Relaxed structures: Y2O3

In Y2O3, one Y atom in 18 was replaced by Ti, Cd or Ba. All runs used one cell of 45 atoms, in which the atoms and the lattice relaxed.

Y2O3 (P-3m1), relaxed in r2SCAN+D3(BJ):
{"group": "P-3m1", "cell": {"a": 3.648, "c": 5.814}, "sites": [["O", "1a", 0, 0, 0], ["O", "2d", "1/3", "2/3", 0.3531], ["Y", "2d", "1/3", "2/3", 0.7513]]}

Ti substituting for Y in Y2O3 (P-3m1), 1 in 18, spin-polarized, relaxed in r2SCAN:
{"group": "R3m", "cell": {"a": 10.92, "c": 17.569}, "sites": [["O", "3a", 0, 0, 0.1063], ["O", "3a", 0, 0, 0.4412], ["O", "3a", 0, 0, 0.7722], ["O", "9b", 0.0943, 0.5471, 0.5525], ["O", "9b", 0.1035, 0.5517, 0.2228], ["O", "9b", 0.1102, 0.5551, 0.8887], ["O", "9b", 0.2049, 0.1024, 0.0038], ["O", "9b", 0.2204, 0.1102, 0.341], ["O", "9b", 0.222, 0.111, 0.6723], ["O", "18c", 0.0013, 0.3337, 0.7687], ["Ti", "3a", 0, 0, 0.9913], ["Y", "3a", 0, 0, 0.3061], ["Y", "3a", 0, 0, 0.6393], ["Y", "9b", 0.2211, 0.4421, 0.1389], ["Y", "9b", 0.2213, 0.4425, 0.8074], ["Y", "9b", 0.2217, 0.1108, 0.8073], ["Y", "18c", 0.0011, 0.3318, 0.9712]]}

Ti substituting for Y in Y2O3 (P-3m1), 1 in 18, spin-polarized, relaxed in PBEsol:
{"group": "R3m", "cell": {"a": 10.865, "c": 17.37}, "sites": [["O", "3a", 0, 0, 0.1062], ["O", "3a", 0, 0, 0.4412], ["O", "3a", 0, 0, 0.772], ["O", "9b", 0.0951, 0.5475, 0.5525], ["O", "9b", 0.1038, 0.5519, 0.2229], ["O", "9b", 0.1103, 0.5551, 0.8887], ["O", "9b", 0.205, 0.1025, 0.0037], ["O", "9b", 0.2205, 0.1103, 0.3411], ["O", "9b", 0.2221, 0.111, 0.6725], ["O", "18c", 0.0012, 0.3337, 0.7688], ["Ti", "3a", 0, 0, 0.9908], ["Y", "3a", 0, 0, 0.3059], ["Y", "3a", 0, 0, 0.6391], ["Y", "9b", 0.2211, 0.4422, 0.1391], ["Y", "9b", 0.2212, 0.4425, 0.8072], ["Y", "9b", 0.2215, 0.1107, 0.8075], ["Y", "18c", 0.0011, 0.3319, 0.9711]]}

Ti substituting for Y in Y2O3 (P-3m1), 1 in 18, spin-polarized, relaxed in r2SCAN+D3(BJ):
{"group": "R3m", "cell": {"a": 10.895, "c": 17.459}, "sites": [["O", "3a", 0, 0, 0.1058], ["O", "3a", 0, 0, 0.4412], ["O", "3a", 0, 0, 0.7718], ["O", "9b", 0.0965, 0.5482, 0.5528], ["O", "9b", 0.1041, 0.552, 0.2228], ["O", "9b", 0.1108, 0.5554, 0.8887], ["O", "9b", 0.2051, 0.1026, 0.0038], ["O", "9b", 0.2206, 0.1103, 0.341], ["O", "9b", 0.2222, 0.1111, 0.6723], ["O", "18c", 0.0013, 0.3338, 0.769], ["Ti", "3a", 0, 0, 0.9897], ["Y", "3a", 0, 0, 0.3059], ["Y", "3a", 0, 0, 0.639], ["Y", "9b", 0.2211, 0.4422, 0.1392], ["Y", "9b", 0.2213, 0.1106, 0.8075], ["Y", "9b", 0.2215, 0.4429, 0.8073], ["Y", "18c", 0.001, 0.3317, 0.9712]]}

Cd substituting for Y in Y2O3 (P-3m1), 1 in 18, spin-polarized, relaxed in r2SCAN:
{"group": "R3m", "cell": {"a": 10.992, "c": 17.55}, "sites": [["Cd", "3a", 0, 0, 0.9609], ["O", "3a", 0, 0, 0.1568], ["O", "3a", 0, 0, 0.4393], ["O", "3a", 0, 0, 0.7738], ["O", "9b", 0.0787, 0.5394, 0.8924], ["O", "9b", 0.0999, 0.55, 0.5498], ["O", "9b", 0.1057, 0.5528, 0.2238], ["O", "9b", 0.2129, 0.1065, 0.0099], ["O", "9b", 0.2178, 0.1089, 0.6755], ["O", "9b", 0.2189, 0.1094, 0.3354], ["O", "18c", 0.0004, 0.3315, 0.4358], ["Y", "3a", 0, 0, 0.2983], ["Y", "3a", 0, 0, 0.6384], ["Y", "9b", 0.2183, 0.4366, 0.8054], ["Y", "9b", 0.2214, 0.1107, 0.4716], ["Y", "9b", 0.2219, 0.4439, 0.4735], ["Y", "18c", 0.0018, 0.3336, 0.6388]]}

Cd substituting for Y in Y2O3 (P-3m1), 1 in 18, spin-polarized, relaxed in PBEsol:
{"group": "R3m", "cell": {"a": 10.931, "c": 17.378}, "sites": [["Cd", "3a", 0, 0, 0.96], ["O", "3a", 0, 0, 0.1551], ["O", "3a", 0, 0, 0.4377], ["O", "3a", 0, 0, 0.7731], ["O", "9b", 0.0796, 0.5398, 0.8914], ["O", "9b", 0.0993, 0.5497, 0.5489], ["O", "9b", 0.1068, 0.5534, 0.2228], ["O", "9b", 0.2135, 0.1068, 0.0085], ["O", "9b", 0.2178, 0.1089, 0.6752], ["O", "9b", 0.219, 0.1095, 0.3347], ["O", "18c", 0.0005, 0.3316, 0.4349], ["Y", "3a", 0, 0, 0.297], ["Y", "3a", 0, 0, 0.638], ["Y", "9b", 0.2185, 0.437, 0.8046], ["Y", "9b", 0.2213, 0.1107, 0.4708], ["Y", "9b", 0.222, 0.444, 0.4729], ["Y", "18c", 0.0006, 0.3349, 0.3044]]}

Cd substituting for Y in Y2O3 (P-3m1), 1 in 18, spin-polarized, relaxed in r2SCAN+D3(BJ):
{"group": "R3m", "cell": {"a": 10.967, "c": 17.452}, "sites": [["Cd", "3a", 0, 0, 0.9607], ["O", "3a", 0, 0, 0.1562], ["O", "3a", 0, 0, 0.4389], ["O", "3a", 0, 0, 0.7736], ["O", "9b", 0.0801, 0.5401, 0.8922], ["O", "9b", 0.1004, 0.5502, 0.55], ["O", "9b", 0.1061, 0.553, 0.2238], ["O", "9b", 0.2128, 0.1064, 0.0098], ["O", "9b", 0.2182, 0.1091, 0.6754], ["O", "9b", 0.2191, 0.1095, 0.3355], ["O", "18c", 0.0004, 0.3316, 0.436], ["Y", "3a", 0, 0, 0.2983], ["Y", "3a", 0, 0, 0.6385], ["Y", "9b", 0.2184, 0.4369, 0.8057], ["Y", "9b", 0.2213, 0.1107, 0.4717], ["Y", "9b", 0.222, 0.4441, 0.4736], ["Y", "18c", 0.0018, 0.3336, 0.6387]]}

Ba substituting for Y in Y2O3 (P-3m1), 1 in 18, spin-polarized, relaxed in r2SCAN:
{"group": "R3m", "cell": {"a": 11.081, "c": 17.64}, "sites": [["Ba", "3a", 0, 0, 0.9619], ["O", "3a", 0, 0, 0.115], ["O", "3a", 0, 0, 0.4367], ["O", "3a", 0, 0, 0.7824], ["O", "9b", 0.0816, 0.5408, 0.5542], ["O", "9b", 0.1005, 0.5503, 0.8917], ["O", "9b", 0.1066, 0.2132, 0.5534], ["O", "9b", 0.2104, 0.4207, 0.6734], ["O", "9b", 0.2163, 0.1082, 0.3407], ["O", "9b", 0.2181, 0.109, 0.676], ["O", "18c", 0.0004, 0.3289, 0.4374], ["Y", "3a", 0, 0, 0.3013], ["Y", "3a", 0, 0, 0.6393], ["Y", "9b", 0.2193, 0.4387, 0.4709], ["Y", "9b", 0.2196, 0.1098, 0.4728], ["Y", "9b", 0.2196, 0.4393, 0.8029], ["Y", "18c", 0.003, 0.3298, 0.3051]]}

Ba substituting for Y in Y2O3 (P-3m1), 1 in 18, spin-polarized, relaxed in PBEsol:
{"group": "R3m", "cell": {"a": 11.019, "c": 17.453}, "sites": [["Ba", "3a", 0, 0, 0.9621], ["O", "3a", 0, 0, 0.1146], ["O", "3a", 0, 0, 0.436], ["O", "3a", 0, 0, 0.781], ["O", "9b", 0.0834, 0.5417, 0.554], ["O", "9b", 0.1011, 0.5505, 0.8916], ["O", "9b", 0.1067, 0.2135, 0.5535], ["O", "9b", 0.2109, 0.4218, 0.6735], ["O", "9b", 0.2173, 0.1086, 0.3407], ["O", "9b", 0.2187, 0.1093, 0.6759], ["O", "18c", 0.0004, 0.3292, 0.4375], ["Y", "3a", 0, 0, 0.302], ["Y", "3a", 0, 0, 0.6397], ["Y", "9b", 0.219, 0.1095, 0.4729], ["Y", "9b", 0.2195, 0.439, 0.4713], ["Y", "9b", 0.2198, 0.4395, 0.8033], ["Y", "18c", 0.0029, 0.3299, 0.305]]}

Ba substituting for Y in Y2O3 (P-3m1), 1 in 18, spin-polarized, relaxed in r2SCAN+D3(BJ):
{"group": "R3m", "cell": {"a": 11.058, "c": 17.537}, "sites": [["Ba", "3a", 0, 0, 0.9619], ["O", "3a", 0, 0, 0.115], ["O", "3a", 0, 0, 0.4369], ["O", "3a", 0, 0, 0.7818], ["O", "9b", 0.0821, 0.5411, 0.5541], ["O", "9b", 0.1011, 0.5506, 0.8914], ["O", "9b", 0.1065, 0.213, 0.5535], ["O", "9b", 0.2105, 0.4209, 0.6733], ["O", "9b", 0.216, 0.108, 0.3407], ["O", "9b", 0.2185, 0.1092, 0.6759], ["O", "18c", 0.0004, 0.3289, 0.4376], ["Y", "3a", 0, 0, 0.3002], ["Y", "3a", 0, 0, 0.6396], ["Y", "9b", 0.2194, 0.4388, 0.4713], ["Y", "9b", 0.2196, 0.1098, 0.4731], ["Y", "9b", 0.2197, 0.4394, 0.803], ["Y", "18c", 0.0031, 0.3298, 0.305]]}
